Relaxed structures: Y2Sc3N5

One point defect at a time was put into Y2Sc3N5: Sc vacancy (site 2 of 2); Sc-on-Y antisite. The perfect cell has 30 atoms. Its lattice was held, and the atoms relaxed.

Y2Sc3N5 (C2/m), relaxed in PBE (VASP):
{"group": "C2/m", "cell": {"a": 10.99, "b": 3.305, "c": 8.11, "beta": 119.36}, "sites": [["N", "2a", 0, 0, 0], ["N", "4i", 0.0909, 0.5, 0.3972], ["N", "4i", 0.1952, 0, 0.8054], ["Sc", "2c", 0, 0, 0.5], ["Sc", "4i", 0.1004, 0.5, 0.8971], ["Y", "4i", 0.1989, 0, 0.2953]]}

A neutral Sc vacancy (site 2 of 2) in Y2Sc3N5 (C2/m), 30-atom cell, spin-polarized, relaxed in PBE (VASP):
{"group": "C2/m", "cell": {"a": 10.99, "b": 9.915, "c": 8.11, "beta": 119.36}, "sites": [["N", "2a", 0, 0, 0], ["N", "4g", 0, 0.3325, 0], ["N", "4i", 0.0954, 0.5, 0.4004], ["N", "4i", 0.2116, 0, 0.8412], ["N", "8j", 0.0956, 0.1805, 0.3852], ["N", "8j", 0.1904, 0.3317, 0.7985], ["Sc", "4h", 0, 0.3304, 0.5], ["Sc", "4i", 0.098, 0.5, 0.892], ["Sc", "8j", 0.0966, 0.1671, 0.8936], ["Y", "4i", 0.1958, 0, 0.298], ["Y", "8j", 0.2079, 0.3374, 0.298]]}

A neutral Sc-on-Y antisite in Y2Sc3N5 (C2/m), 30-atom cell, relaxed in PBE (VASP):
30
Lattice="5.4949 -4.9574 0.0075 5.4949 4.9574 0.0075 -3.9866 0 7.0629" pbc="T T T"
N 5.498 -1.658 0.008
N 5.498 1.658 0.008
Sc 3.977 -3.309 0.717
Sc 3.974 0 0.719
Sc 3.977 3.309 0.717
N 2.571 -1.649 1.373
N 8.066 0 1.382
N 2.571 1.649 1.373
Y 6.504 -1.644 2.114
Y 1.001 0 2.083
Y 6.504 1.644 2.114
N 4.907 -3.303 2.814
N 4.907 3.303 2.814
N 4.931 0 2.872
Sc 3.527 -1.628 3.551
Sc 8.977 0 3.565
Sc 3.527 1.628 3.551
N 2.095 0 4.249
N 2.054 -3.351 4.295
N 2.054 3.351 4.295
Y 0.501 -1.672 4.981
Sc 6.005 0 5.013
Y 0.501 1.672 4.981
N 4.47 -1.606 5.671
N -1.065 0 5.699
N 4.47 1.606 5.671
Sc 2.997 -3.316 6.336
Sc 3.053 0 6.335
Sc 2.997 3.316 6.336
N 6.979 0 7.015
